Relaxed structures: ZrTiSiGe

In ZrTiSiGe, every Ti atom was replaced by V or Hf. Each began in the structure of ZrTiSiGe, and the atoms and the lattice relaxed within its symmetry.

ZrTiSiGe (Pmmm), unstable to distortion according to a learned potential, relaxed in PBEsol (GPAW):
{"group": "Pmmm", "cell": {"a": 3.774, "b": 3.827, "c": 4.564}, "sites": [["Ge", "1g", 0, 0.5, 0.5], ["Si", "1f", 0.5, 0.5, 0], ["Ti", "1d", 0.5, 0, 0.5], ["Zr", "1a", 0, 0, 0]]}

ZrTiSiGe (Pmmm), unstable to distortion according to a learned potential, relaxed in PBE (CP2K):
{"group": "Pmmm", "cell": {"a": 3.811, "b": 3.83, "c": 4.75}, "sites": [["Ge", "1g", 0, 0.5, 0.5], ["Si", "1f", 0.5, 0.5, 0], ["Ti", "1d", 0.5, 0, 0.5], ["Zr", "1a", 0, 0, 0]]}

ZrVSiGe (Pmm2), unstable to distortion according to a learned potential, relaxed in PBEsol (GPAW):
{"group": "Pmm2", "cell": {"a": 3.5, "b": 3.924, "c": 4.643}, "sites": [["Ge", "1b", 0, 0.5, 0.5602], ["Si", "1d", 0.5, 0.5, 0.1277], ["V", "1c", 0.5, 0, 0.5054], ["Zr", "1a", 0, 0, 0.0097]]}

ZrVSiGe (Pmm2), unstable to distortion according to a learned potential, relaxed in PBE (CP2K):
{"group": "Pmm2", "cell": {"a": 3.519, "b": 3.96, "c": 4.781}, "sites": [["Ge", "1b", 0, 0.5, 0.5632], ["Si", "1d", 0.5, 0.5, 0.1369], ["V", "1c", 0.5, 0, 0.4973], ["Zr", "1a", 0, 0, 0.0055]]}

ZrHfSiGe (Pmmm), held on the lattice of ZrTiSiGe, relaxed in PBEsol (GPAW):
{"group": "Pmmm", "cell": {"a": 3.773, "b": 3.831, "c": 4.561}, "sites": [["Ge", "1g", 0, 0.5, 0.5], ["Hf", "1d", 0.5, 0, 0.5], ["Si", "1f", 0.5, 0.5, 0], ["Zr", "1a", 0, 0, 0]]}

ZrHfSiGe (Pmmm), held on the lattice of ZrTiSiGe, relaxed in PBE (CP2K):
{"group": "Pmmm", "cell": {"a": 3.81, "b": 3.831, "c": 4.751}, "sites": [["Ge", "1g", 0, 0.5, 0.5], ["Hf", "1d", 0.5, 0, 0.5], ["Si", "1f", 0.5, 0.5, 0], ["Zr", "1a", 0, 0, 0]]}
